Relaxed structures: Nb2Mo3N5

In Nb2Mo3N5, every Mo atom was replaced by Ti, V or Cr. Each began in the structure of Nb2Mo3N5, and the atoms and the lattice relaxed within its symmetry.

Nb2Mo3N5 (P-6m2), relaxed in r2SCAN (VASP):
{"group": "P-6m2", "cell": {"a": 2.906, "c": 14.234}, "sites": [["Mo", "1a", 0, 0, 0], ["Mo", "2g", 0, 0, 0.4016], ["N", "1f", "2/3", "1/3", 0.5], ["N", "2i", "2/3", "1/3", 0.0981], ["N", "2i", "2/3", "1/3", 0.302], ["Nb", "2g", 0, 0, 0.2007]]}

Nb2Mo3N5 (P-6m2), relaxed in PBEsol (VASP):
{"group": "P-6m2", "cell": {"a": 2.885, "c": 14.148}, "sites": [["Mo", "1a", 0, 0, 0], ["Mo", "2g", 0, 0, 0.4016], ["N", "1f", "2/3", "1/3", 0.5], ["N", "2i", "2/3", "1/3", 0.0981], ["N", "2i", "2/3", "1/3", 0.302], ["Nb", "2g", 0, 0, 0.2006]]}

Nb2Mo3N5 (P-6m2), relaxed in vdW-DF3-opt1 (Quantum ESPRESSO):
{"group": "P-6m2", "cell": {"a": 2.895, "c": 14.204}, "sites": [["Mo", "1a", 0, 0, 0], ["Mo", "2g", 0, 0, 0.4016], ["N", "1f", "2/3", "1/3", 0.5], ["N", "2i", "2/3", "1/3", 0.098], ["N", "2i", "2/3", "1/3", 0.3022], ["Nb", "2g", 0, 0, 0.2007]]}

Nb2Ti3N5 (P-6m2), spin-polarized, relaxed in PBEsol (VASP):
{"group": "P-6m2", "cell": {"a": 2.901, "c": 13.714}, "sites": [["N", "1f", "2/3", "1/3", 0.5], ["N", "2i", "2/3", "1/3", 0.0987], ["N", "2i", "2/3", "1/3", 0.3036], ["Nb", "2g", 0, 0, 0.2013], ["Ti", "1a", 0, 0, 0], ["Ti", "2g", 0, 0, 0.4033]]}

Nb2Cr3N5 (P-6m2), relaxed in PBEsol (VASP):
{"group": "P-6m2", "cell": {"a": 2.792, "c": 13.384}, "sites": [["Cr", "1a", 0, 0, 0], ["Cr", "2g", 0, 0, 0.4065], ["N", "1f", "2/3", "1/3", 0.5], ["N", "2i", "2/3", "1/3", 0.0939], ["N", "2i", "2/3", "1/3", 0.3125], ["Nb", "2g", 0, 0, 0.203]]}

Nb2Cr3N5 (P-6m2), relaxed in vdW-DF3-opt1 (Quantum ESPRESSO):
{"group": "P-6m2", "cell": {"a": 2.803, "c": 13.442}, "sites": [["Cr", "1a", 0, 0, 0], ["Cr", "2g", 0, 0, 0.4065], ["N", "1f", "2/3", "1/3", 0.5], ["N", "2i", "2/3", "1/3", 0.0938], ["N", "2i", "2/3", "1/3", 0.3127], ["Nb", "2g", 0, 0, 0.203]]}

Nb2Ti3N5 (P-6m2), held on the lattice of Nb2Mo3N5, spin-polarized, relaxed in r2SCAN (VASP):
{"group": "P-6m2", "cell": {"a": 2.906, "c": 14.234}, "sites": [["N", "1f", "2/3", "1/3", 0.5], ["N", "2i", "2/3", "1/3", 0.0986], ["N", "2i", "2/3", "1/3", 0.303], ["Nb", "2g", 0, 0, 0.2012], ["Ti", "1a", 0, 0, 0], ["Ti", "2g", 0, 0, 0.4023]]}

Nb2Ti3N5 (P-6m2), held on the lattice of Nb2Mo3N5, spin-polarized, relaxed in PBEsol (VASP):
{"group": "P-6m2", "cell": {"a": 2.885, "c": 14.147}, "sites": [["N", "1f", "2/3", "1/3", 0.5], ["N", "2i", "2/3", "1/3", 0.0988], ["N", "2i", "2/3", "1/3", 0.3033], ["Nb", "2g", 0, 0, 0.2012], ["Ti", "1a", 0, 0, 0], ["Ti", "2g", 0, 0, 0.403]]}
